Relaxed structures: Mg3InAlO6

In Mg3InAlO6, one O atom in 18 (site 3 of 6) was replaced by N or Cl. All runs used one cell of 33 atoms, in which the atoms and the lattice relaxed.

Mg3InAlO6 (R3m), relaxed in HSE06 (VASP):
{"group": "R3m", "cell": {"a": 3.279, "c": 40.383}, "sites": [["Al", "3a", 0, 0, 0.1371], ["In", "3a", 0, 0, 0.002], ["Mg", "3a", 0, 0, 0.2597], ["Mg", "3a", 0, 0, 0.7444], ["Mg", "3a", 0, 0, 0.8627], ["O", "3a", 0, 0, 0.0916], ["O", "3a", 0, 0, 0.1828], ["O", "3a", 0, 0, 0.3084], ["O", "3a", 0, 0, 0.696], ["O", "3a", 0, 0, 0.804], ["O", "3a", 0, 0, 0.9114]]}

N substituting for O (site 3 of 6) in Mg3InAlO6 (R3m), 1 in 18, spin-polarized, relaxed in r2SCAN (VASP):
33
Lattice="-4.9217 -2.8415 0 -4.9217 2.8416 -0.0001 1.6404 -0.9471 -13.5225" pbc="T T T"
O -6.56 0.003 -12.5
O -3.282 -0.003 -12.5
O -0.002 0.001 -12.5
Mg -6.557 0.003 -10.538
Mg -3.281 -0.007 -10.538
Mg -0.006 0.003 -10.538
O -3.281 1.894 -9.96
O -4.922 -0.947 -9.926
O -1.641 -0.947 -9.926
Mg -4.922 -0.947 -7.956
Mg -1.641 -0.947 -7.955
Mg -3.281 1.894 -8.013
O -6.57 -0.004 -7.434
O -3.281 0.009 -7.433
O 0.008 -0.005 -7.434
O -4.922 -0.947 -5.576
O -1.641 -0.947 -5.576
Al -6.546 0.009 -5.562
Al -3.281 -0.019 -5.562
Al -0.016 0.009 -5.563
N -3.281 1.894 -5.567
O -6.567 -0.002 -3.703
O -3.281 0.005 -3.703
O 0.004 -0.003 -3.704
Mg -4.922 -0.948 -3.149
Mg -1.64 -0.947 -3.149
Mg -3.282 1.895 -3.105
O -4.922 -0.949 -1.191
O -1.639 -0.946 -1.191
O -3.283 1.895 -1.169
In -6.56 0.002 -0.074
In -3.281 -0.003 -0.074
In -0.003 0.002 -0.067

N substituting for O (site 3 of 6) in Mg3InAlO6 (R3m), 1 in 18, spin-polarized, relaxed in PBEsol (VASP):
33
Lattice="-4.933 -2.848 0 -4.933 2.8481 0 1.6443 -0.9493 -13.5457" pbc="T T T"
O -6.575 0.002 -12.528
O -3.289 -0.003 -12.528
O -0.002 0.001 -12.528
Mg -6.573 0.003 -10.558
Mg -3.289 -0.006 -10.558
Mg -0.005 0.003 -10.558
O -3.289 1.899 -9.976
O -4.933 -0.949 -9.946
O -1.644 -0.949 -9.946
Mg -4.933 -0.949 -7.97
Mg -1.644 -0.949 -7.97
Mg -3.289 1.899 -8.019
O -6.584 -0.004 -7.449
O -3.289 0.008 -7.449
O 0.007 -0.004 -7.449
O -4.933 -0.949 -5.585
O -1.644 -0.949 -5.585
Al -6.566 0.007 -5.572
Al -3.289 -0.013 -5.572
Al -0.011 0.007 -5.572
N -3.289 1.899 -5.576
O -6.581 -0.002 -3.705
O -3.289 0.004 -3.705
O 0.003 -0.002 -3.706
Mg -4.933 -0.95 -3.151
Mg -1.644 -0.949 -3.151
Mg -3.289 1.899 -3.114
O -4.933 -0.951 -1.186
O -1.643 -0.948 -1.186
O -3.29 1.9 -1.168
In -6.575 0.001 -0.075
In -3.289 -0.003 -0.075
In -0.002 0.001 -0.068

N substituting for O (site 3 of 6) in Mg3InAlO6 (R3m), 1 in 18, spin-polarized, relaxed in HSE06 (VASP):
33
Lattice="-4.921 -2.8411 0 -4.921 2.8412 -0.0001 1.6402 -0.947 -13.5282" pbc="T T T"
O -6.559 0.003 -12.515
O -3.282 -0.004 -12.515
O -0.002 0.001 -12.515
Mg -6.555 0.004 -10.549
Mg -3.281 -0.007 -10.549
Mg -0.006 0.004 -10.549
O -3.281 1.894 -9.968
O -4.921 -0.947 -9.933
O -1.64 -0.947 -9.933
Mg -4.921 -0.947 -7.959
Mg -1.641 -0.947 -7.959
Mg -3.281 1.894 -8.021
O -6.57 -0.005 -7.433
O -3.281 0.01 -7.433
O 0.009 -0.005 -7.433
O -4.921 -0.947 -5.576
O -1.641 -0.947 -5.576
Al -6.543 0.011 -5.563
Al -3.281 -0.021 -5.563
Al -0.019 0.011 -5.564
N -3.281 1.894 -5.568
O -6.567 -0.003 -3.704
O -3.281 0.006 -3.704
O 0.005 -0.003 -3.705
Mg -4.921 -0.947 -3.146
Mg -1.64 -0.947 -3.146
Mg -3.281 1.894 -3.098
O -4.921 -0.949 -1.183
O -1.639 -0.946 -1.183
O -3.282 1.895 -1.16
In -6.558 0.002 -0.075
In -3.281 -0.004 -0.075
In -0.003 0.002 -0.067

Cl substituting for O (site 3 of 6) in Mg3InAlO6 (R3m), 1 in 18, relaxed in r2SCAN (VASP):
33
Lattice="-5.0473 -2.9134 0.0006 -5.0478 2.9144 0.0013 1.6853 -0.973 -13.6268" pbc="T T T"
O -6.728 -0.006 -12.6
O -3.359 0.001 -12.6
O 0 0 -12.601
Mg -6.724 0.002 -10.654
Mg -3.363 -0.005 -10.654
Mg -0.004 0.002 -10.655
O -5.046 -0.971 -10.028
O -1.681 -0.972 -10.028
O -3.364 1.942 -10.024
Mg -5.047 -0.971 -8.088
Mg -1.682 -0.972 -8.088
Mg -3.365 1.943 -8.102
O -3.364 -0.051 -7.459
O -6.685 0.025 -7.459
O -0.043 0.025 -7.46
O -5.046 -0.971 -5.657
O -1.681 -0.972 -5.657
Al -3.364 -0.336 -5.607
Al -6.438 0.168 -5.606
Al -0.29 0.167 -5.608
Cl -3.364 1.942 -5.595
O -3.364 -0.084 -3.782
O -6.657 0.041 -3.781
O -0.071 0.041 -3.782
Mg -5.046 -0.972 -3.065
Mg -1.681 -0.972 -3.065
Mg -3.363 1.942 -3.074
O -3.365 1.943 -1.168
O -5.047 -0.971 -1.146
O -1.683 -0.971 -1.147
In -6.729 0.001 -0.042
In -3.365 -0.001 -0.042
In -0.001 0.001 -0.044

Cl substituting for O (site 3 of 6) in Mg3InAlO6 (R3m), 1 in 18, relaxed in PBEsol (VASP):
33
Lattice="-5.0569 -2.9188 0.001 -5.0577 2.92 0.002 1.6899 -0.9757 -13.647" pbc="T T T"
O -6.739 -0.006 -12.629
O -3.364 0 -12.63
O 0.001 -0.001 -12.631
Mg -6.737 0.002 -10.674
Mg -3.369 -0.005 -10.675
Mg -0.003 0.002 -10.676
O -5.055 -0.973 -10.048
O -1.684 -0.975 -10.049
O -3.37 1.946 -10.046
Mg -5.056 -0.973 -8.1
Mg -1.684 -0.974 -8.101
Mg -3.371 1.946 -8.115
O -6.7 0.024 -7.467
O -3.37 -0.048 -7.468
O -0.04 0.023 -7.468
O -5.055 -0.973 -5.657
O -1.684 -0.974 -5.658
Al -3.37 -0.336 -5.612
Al -6.45 0.168 -5.611
Al -0.289 0.167 -5.613
Cl -3.37 1.946 -5.6
O -3.369 -0.076 -3.781
O -6.676 0.037 -3.78
O -0.063 0.036 -3.782
Mg -5.055 -0.974 -3.07
Mg -1.683 -0.974 -3.071
Mg -3.369 1.945 -3.074
O -3.372 1.947 -1.159
O -5.057 -0.972 -1.142
O -1.686 -0.973 -1.142
In -6.741 0.002 -0.043
In -3.371 -0.001 -0.044
In -0.001 0.001 -0.046

Cl substituting for O (site 3 of 6) in Mg3InAlO6 (R3m), 1 in 18, relaxed in HSE06 (VASP):
33
Lattice="-5.0481 -2.9139 0.0007 -5.0487 2.9149 0.0013 1.6857 -0.9732 -13.625" pbc="T T T"
O -6.729 -0.006 -12.608
O -3.359 0.001 -12.609
O 0 0 -12.61
Mg -6.725 0.002 -10.659
Mg -3.364 -0.005 -10.66
Mg -0.004 0.002 -10.66
O -5.046 -0.972 -10.026
O -1.681 -0.973 -10.027
O -3.365 1.943 -10.021
Mg -5.047 -0.971 -8.085
Mg -1.682 -0.972 -8.086
Mg -3.365 1.943 -8.099
O -3.364 -0.052 -7.453
O -6.685 0.026 -7.453
O -0.044 0.025 -7.454
O -5.047 -0.971 -5.651
O -1.682 -0.972 -5.652
Al -3.364 -0.339 -5.604
Al -6.437 0.169 -5.603
Al -0.292 0.168 -5.604
Cl -3.365 1.943 -5.592
O -3.364 -0.083 -3.781
O -6.658 0.041 -3.781
O -0.07 0.04 -3.782
Mg -5.047 -0.972 -3.063
Mg -1.681 -0.972 -3.064
Mg -3.364 1.942 -3.07
O -3.366 1.943 -1.163
O -5.048 -0.971 -1.142
O -1.683 -0.971 -1.143
In -6.73 0.001 -0.045
In -3.365 -0.001 -0.045
In -0.001 0.001 -0.047
